Relaxed structures: Ga2Al3P5

In Ga2Al3P5, every P atom was replaced by N, As or Sb. Each began in the structure of Ga2Al3P5, and the atoms and the lattice relaxed within its symmetry.

Ga2Al3P5 (R3m), relaxed in r2SCAN (our DFT code):
{"group": "R3m", "cell": {"a": 3.867, "c": 47.348}, "sites": [["Al", "3a", 0, 0, 0.2002], ["Al", "3a", 0, 0, 0.3998], ["Al", "3a", 0, 0, 0.8], ["Ga", "3a", 0, 0, 0.6002], ["Ga", "3a", 0, 0, 0.9998], ["P", "3a", 0, 0, 0.0498], ["P", "3a", 0, 0, 0.2502], ["P", "3a", 0, 0, 0.4499], ["P", "3a", 0, 0, 0.65], ["P", "3a", 0, 0, 0.8501]]}

Ga2Al3P5 (R3m), relaxed in SG4 (VASP):
{"group": "R3m", "cell": {"a": 3.849, "c": 47.13}, "sites": [["Al", "3a", 0, 0, 0.2002], ["Al", "3a", 0, 0, 0.3998], ["Al", "3a", 0, 0, 0.8], ["Ga", "3a", 0, 0, 0.6001], ["Ga", "3a", 0, 0, 0.9998], ["P", "3a", 0, 0, 0.0498], ["P", "3a", 0, 0, 0.2502], ["P", "3a", 0, 0, 0.4499], ["P", "3a", 0, 0, 0.65], ["P", "3a", 0, 0, 0.8501]]}

Ga2Al3N5 (R3m), relaxed in r2SCAN (our DFT code):
{"group": "R3m", "cell": {"a": 3.126, "c": 38.306}, "sites": [["Al", "3a", 0, 0, 0.1989], ["Al", "3a", 0, 0, 0.4011], ["Al", "3a", 0, 0, 0.8], ["Ga", "3a", 0, 0, 0.0009], ["Ga", "3a", 0, 0, 0.5992], ["N", "3a", 0, 0, 0.052], ["N", "3a", 0, 0, 0.248], ["N", "3a", 0, 0, 0.4505], ["N", "3a", 0, 0, 0.6499], ["N", "3a", 0, 0, 0.8495]]}

Ga2Al3N5 (R3m), relaxed in PBEsol (our DFT code):
{"group": "R3m", "cell": {"a": 3.13, "c": 38.337}, "sites": [["Al", "3a", 0, 0, 0.1989], ["Al", "3a", 0, 0, 0.401], ["Al", "3a", 0, 0, 0.8], ["Ga", "3a", 0, 0, 0.0008], ["Ga", "3a", 0, 0, 0.5992], ["N", "3a", 0, 0, 0.0519], ["N", "3a", 0, 0, 0.2481], ["N", "3a", 0, 0, 0.4505], ["N", "3a", 0, 0, 0.6499], ["N", "3a", 0, 0, 0.8495]]}

Ga2Al3N5 (R3m), relaxed in SG4 (VASP):
{"group": "R3m", "cell": {"a": 3.123, "c": 38.256}, "sites": [["Al", "3a", 0, 0, 0.2], ["Al", "3a", 0, 0, 0.599], ["Al", "3a", 0, 0, 0.8011], ["Ga", "3a", 0, 0, 0.4008], ["Ga", "3a", 0, 0, 0.9991], ["N", "3a", 0, 0, 0.1505], ["N", "3a", 0, 0, 0.3501], ["N", "3a", 0, 0, 0.5495], ["N", "3a", 0, 0, 0.7519], ["N", "3a", 0, 0, 0.9481]]}

Ga2Al3As5 (R3m), relaxed in r2SCAN (our DFT code):
{"group": "R3m", "cell": {"a": 4.013, "c": 49.119}, "sites": [["Al", "3a", 0, 0, 0.2], ["Al", "3a", 0, 0, 0.3998], ["Al", "3a", 0, 0, 0.8], ["As", "3a", 0, 0, 0.05], ["As", "3a", 0, 0, 0.25], ["As", "3a", 0, 0, 0.45], ["As", "3a", 0, 0, 0.65], ["As", "3a", 0, 0, 0.8501], ["Ga", "3a", 0, 0, 0.6001], ["Ga", "3a", 0, 0, 0]]}

Ga2Al3As5 (R3m), relaxed in PBEsol (our DFT code):
{"group": "R3m", "cell": {"a": 4.01, "c": 49.071}, "sites": [["Al", "3a", 0, 0, 0.2], ["Al", "3a", 0, 0, 0.6002], ["Al", "3a", 0, 0, 0.7999], ["As", "3a", 0, 0, 0.1499], ["As", "3a", 0, 0, 0.35], ["As", "3a", 0, 0, 0.5501], ["As", "3a", 0, 0, 0.7499], ["As", "3a", 0, 0, 0.9501], ["Ga", "3a", 0, 0, 0.0001], ["Ga", "3a", 0, 0, 0.3999]]}

Ga2Al3As5 (R3m), relaxed in SG4 (VASP):
{"group": "R3m", "cell": {"a": 4.005, "c": 49.009}, "sites": [["Al", "3a", 0, 0, 0.2001], ["Al", "3a", 0, 0, 0.3999], ["Al", "3a", 0, 0, 0.8], ["As", "3a", 0, 0, 0.0499], ["As", "3a", 0, 0, 0.2501], ["As", "3a", 0, 0, 0.45], ["As", "3a", 0, 0, 0.65], ["As", "3a", 0, 0, 0.8501], ["Ga", "3a", 0, 0, 0.6001], ["Ga", "3a", 0, 0, 0.9999]]}

Ga2Al3Sb5 (R3m), relaxed in r2SCAN (our DFT code):
{"group": "R3m", "cell": {"a": 4.358, "c": 53.3}, "sites": [["Al", "3a", 0, 0, 0.2], ["Al", "3a", 0, 0, 0.6004], ["Al", "3a", 0, 0, 0.7997], ["Ga", "3a", 0, 0, 0.0002], ["Ga", "3a", 0, 0, 0.3997], ["Sb", "3a", 0, 0, 0.1498], ["Sb", "3a", 0, 0, 0.35], ["Sb", "3a", 0, 0, 0.5501], ["Sb", "3a", 0, 0, 0.7496], ["Sb", "3a", 0, 0, 0.9503]]}

Ga2Al3Sb5 (R3m), relaxed in PBEsol (our DFT code):
{"group": "R3m", "cell": {"a": 4.344, "c": 53.097}, "sites": [["Al", "3a", 0, 0, 0.2], ["Al", "3a", 0, 0, 0.6004], ["Al", "3a", 0, 0, 0.7997], ["Ga", "3a", 0, 0, 0.0003], ["Ga", "3a", 0, 0, 0.3997], ["Sb", "3a", 0, 0, 0.1498], ["Sb", "3a", 0, 0, 0.35], ["Sb", "3a", 0, 0, 0.5501], ["Sb", "3a", 0, 0, 0.7495], ["Sb", "3a", 0, 0, 0.9504]]}

Ga2Al3Sb5 (R3m), relaxed in SG4 (VASP):
{"group": "R3m", "cell": {"a": 4.34, "c": 53.043}, "sites": [["Al", "3a", 0, 0, 0.2003], ["Al", "3a", 0, 0, 0.3996], ["Al", "3a", 0, 0, 0.8], ["Ga", "3a", 0, 0, 0.6002], ["Ga", "3a", 0, 0, 0.9997], ["Sb", "3a", 0, 0, 0.0496], ["Sb", "3a", 0, 0, 0.2505], ["Sb", "3a", 0, 0, 0.4499], ["Sb", "3a", 0, 0, 0.65], ["Sb", "3a", 0, 0, 0.8502]]}

Ga2Al3As5 (R3m), held on the lattice of Ga2Al3P5, relaxed in r2SCAN (our DFT code):
{"group": "R3m", "cell": {"a": 3.867, "c": 47.348}, "sites": [["Al", "3a", 0, 0, 0.2001], ["Al", "3a", 0, 0, 0.3998], ["Al", "3a", 0, 0, 0.8], ["As", "3a", 0, 0, 0.0499], ["As", "3a", 0, 0, 0.2501], ["As", "3a", 0, 0, 0.4499], ["As", "3a", 0, 0, 0.65], ["As", "3a", 0, 0, 0.8501], ["Ga", "3a", 0, 0, 0.6001], ["Ga", "3a", 0, 0, 0.9999]]}

Ga2Al3As5 (R3m), held on the lattice of Ga2Al3P5, relaxed in PBEsol (our DFT code):
{"group": "R3m", "cell": {"a": 3.86, "c": 47.259}, "sites": [["Al", "3a", 0, 0, 0.2001], ["Al", "3a", 0, 0, 0.3998], ["Al", "3a", 0, 0, 0.8], ["As", "3a", 0, 0, 0.0499], ["As", "3a", 0, 0, 0.2502], ["As", "3a", 0, 0, 0.4499], ["As", "3a", 0, 0, 0.65], ["As", "3a", 0, 0, 0.8501], ["Ga", "3a", 0, 0, 0.6001], ["Ga", "3a", 0, 0, 0.9999]]}

Ga2Al3As5 (R3m), held on the lattice of Ga2Al3P5, relaxed in SG4 (VASP):
{"group": "R3m", "cell": {"a": 3.849, "c": 47.13}, "sites": [["Al", "3a", 0, 0, 0.2001], ["Al", "3a", 0, 0, 0.3998], ["Al", "3a", 0, 0, 0.8], ["As", "3a", 0, 0, 0.0499], ["As", "3a", 0, 0, 0.2502], ["As", "3a", 0, 0, 0.4499], ["As", "3a", 0, 0, 0.65], ["As", "3a", 0, 0, 0.8501], ["Ga", "3a", 0, 0, 0.6001], ["Ga", "3a", 0, 0, 0.9999]]}
